Relaxed structures: Ni3Au4

One point defect at a time was put into Ni3Au4: Ni vacancy (13-fold site); Ni-on-Au antisite (12-fold site); H interstitial. The perfect cell has 35 atoms. Its lattice was held, and the atoms relaxed.

Ni3Au4 (I4/mmm), spin-polarized, relaxed in r2SCAN:
{"group": "I4/mmm", "cell": {"a": 2.856, "c": 24.934}, "sites": [["Au", "4e", 0, 0, 0.1548], ["Au", "4e", 0, 0, 0.4318], ["Ni", "2a", 0, 0, 0], ["Ni", "4e", 0, 0, 0.2757]]}

A neutral Ni vacancy (13-fold site) in Ni3Au4 (I4/mmm), 35-atom cell, spin-polarized, relaxed in r2SCAN:
{"group": "I4", "cell": {"a": 6.387, "c": 24.934}, "sites": [["Au", "2a", 0, 0, 0.228], ["Au", "2a", 0, 0, 0.3703], ["Au", "2a", 0, 0, 0.6438], ["Au", "2a", 0, 0, 0.9514], ["Au", "8c", 0.0958, 0.3032, 0.4588], ["Au", "8c", 0.0992, 0.3008, 0.7304], ["Au", "8c", 0.1006, 0.2927, 0.1415], ["Au", "8c", 0.1009, 0.3016, 0.8689], ["Ni", "2a", 0, 0, 0.5258], ["Ni", "2a", 0, 0, 0.7995], ["Ni", "8c", 0.0855, 0.3052, 0.5737], ["Ni", "8c", 0.0976, 0.2687, 0.0285], ["Ni", "8c", 0.1001, 0.2961, 0.2996]]}

A neutral Ni vacancy (13-fold site) in Ni3Au4 (I4/mmm), 35-atom cell, spin-polarized, relaxed in PBEsol:
{"group": "I4", "cell": {"a": 6.329, "c": 24.752}, "sites": [["Au", "2a", 0, 0, 0.2293], ["Au", "2a", 0, 0, 0.371], ["Au", "2a", 0, 0, 0.6445], ["Au", "2a", 0, 0, 0.9505], ["Au", "8c", 0.0957, 0.3037, 0.458], ["Au", "8c", 0.0996, 0.3009, 0.7299], ["Au", "8c", 0.1001, 0.2927, 0.1424], ["Au", "8c", 0.1011, 0.302, 0.8689], ["Ni", "2a", 0, 0, 0.5248], ["Ni", "2a", 0, 0, 0.7996], ["Ni", "8c", 0.084, 0.3044, 0.574], ["Ni", "8c", 0.0963, 0.2657, 0.0284], ["Ni", "8c", 0.1001, 0.2974, 0.2995]]}

A neutral Ni-on-Au antisite (12-fold site) in Ni3Au4 (I4/mmm), 35-atom cell, spin-polarized, relaxed in r2SCAN:
{"group": "I4", "cell": {"a": 6.387, "c": 24.934}, "sites": [["Au", "2a", 0, 0, 0.3727], ["Au", "2a", 0, 0, 0.6449], ["Au", "2a", 0, 0, 0.9533], ["Au", "8c", 0.0947, 0.3013, 0.8662], ["Au", "8c", 0.0994, 0.3016, 0.4555], ["Au", "8c", 0.0997, 0.2967, 0.1471], ["Au", "8c", 0.104, 0.3029, 0.7313], ["Ni", "2a", 0, 0, 0.0772], ["Ni", "2a", 0, 0, 0.2331], ["Ni", "2a", 0, 0, 0.5255], ["Ni", "2a", 0, 0, 0.7981], ["Ni", "8c", 0.0948, 0.2764, 0.2973], ["Ni", "8c", 0.0988, 0.3034, 0.5765], ["Ni", "8c", 0.1004, 0.2964, 0.0249]]}

A neutral Ni-on-Au antisite (12-fold site) in Ni3Au4 (I4/mmm), 35-atom cell, spin-polarized, relaxed in PBEsol:
{"group": "I4", "cell": {"a": 6.329, "c": 24.752}, "sites": [["Au", "2a", 0, 0, 0.3707], ["Au", "2a", 0, 0, 0.6463], ["Au", "2a", 0, 0, 0.9535], ["Au", "8c", 0.097, 0.3009, 0.867], ["Au", "8c", 0.0992, 0.297, 0.1476], ["Au", "8c", 0.1, 0.3008, 0.4545], ["Au", "8c", 0.1064, 0.3031, 0.7313], ["Ni", "2a", 0, 0, 0.0769], ["Ni", "2a", 0, 0, 0.2303], ["Ni", "2a", 0, 0, 0.5251], ["Ni", "2a", 0, 0, 0.7982], ["Ni", "8c", 0.096, 0.2847, 0.2979], ["Ni", "8c", 0.0991, 0.3019, 0.5769], ["Ni", "8c", 0.1004, 0.2985, 0.0246]]}

A neutral H interstitial in Ni3Au4 (I4/mmm), 35-atom cell, spin-polarized, relaxed in r2SCAN (doubtful):
{"group": "I-4", "cell": {"a": 6.387, "c": 24.934}, "sites": [["Au", "4f", 0, 0.5, 0.0963], ["Au", "4f", 0, 0.5, 0.6815], ["Au", "8g", 0.0971, 0.7987, 0.5965], ["Au", "8g", 0.1002, 0.8002, 0.1813], ["Au", "8g", 0.1006, 0.7996, 0.3176], ["Au", "8g", 0.1016, 0.8014, 0.905], ["H", "2a", 0, 0, 0], ["Ni", "2c", 0, 0.5, 0.25], ["Ni", "4f", 0, 0.5, 0.5265], ["Ni", "8g", 0.0903, 0.7994, 0.4738], ["Ni", "8g", 0.0996, 0.7997, 0.75], ["Ni", "8g", 0.1099, 0.7896, 0.026]]}

A neutral H interstitial in Ni3Au4 (I4/mmm), 35-atom cell, spin-polarized, relaxed in PBEsol:
{"group": "I-4", "cell": {"a": 6.329, "c": 24.752}, "sites": [["Au", "4f", 0, 0.5, 0.0968], ["Au", "4f", 0, 0.5, 0.6816], ["Au", "8g", 0.0973, 0.799, 0.5969], ["Au", "8g", 0.1, 0.7997, 0.3184], ["Au", "8g", 0.1001, 0.8005, 0.1813], ["Au", "8g", 0.1008, 0.8011, 0.9043], ["H", "2a", 0, 0, 0], ["Ni", "2c", 0, 0.5, 0.25], ["Ni", "4f", 0, 0.5, 0.5267], ["Ni", "8g", 0.0935, 0.7999, 0.4734], ["Ni", "8g", 0.1002, 0.8002, 0.75], ["Ni", "8g", 0.1087, 0.7895, 0.0268]]}
